Trigonal In3Ga5Te3Se5 from first principles

The starting structure is that of GaSe (P6_3mc), with 3/8 of the Se replaced by Te and 3/8 of the Ga replaced by In in one ordered arrangement.

Structure relaxed by PBE+D3(BJ) in the program VASP. Relaxed separately: r2SCAN+D3(BJ) (GPAW).

Computing times, on virtual CPUs of a shared server
Method | k-points | One run
PBE+D3(BJ) (VASP) | 7×7×1 | not given
r2SCAN+D3(BJ) (GPAW) | 7×7×1 | 3.6 min on 8 CPUs
One run is the wall time to compute the 16-atom cell from scratch, at fixed geometry with those k-points, plus any analysis of its bands, orbitals and charges, which differs between methods.

Spin-orbit coupling is left out of the properties listed below, though the crystal holds Te.

The crystal is trigonal (P3m1). Its primitive cell in extended XYZ format, in Å:
16
Lattice="0 -3.4458 1.9894 0 3.4458 1.9894 -32.9192 0 0" pbc="T T T"
Ga -6.496 1.149 1.989
Ga -23.699 -1.149 1.989
Ga -1.309 0 0
Ga -26.156 -1.149 1.989
Ga -31.784 0 0
Se -22.62 0 0
Se -2.392 -1.149 1.989
Se -5.407 0 0
Se -27.237 0 0
Se -13.837 1.149 1.989
In -17.941 0 0
In -9.113 1.149 1.989
In -15.163 0 0
Te -30.461 -1.149 1.989
Te -10.706 0 0
Te -19.526 1.149 1.989

Property | PBE+D3(BJ) | r2SCAN+D3(BJ)
Band gap (eV) | 0.00 | 0.25
Formation energy (eV/atom) | −0.391 | n/a
Volume per atom (Å³) | 28.21 | 28.39

It has no band gap in PBE+D3(BJ).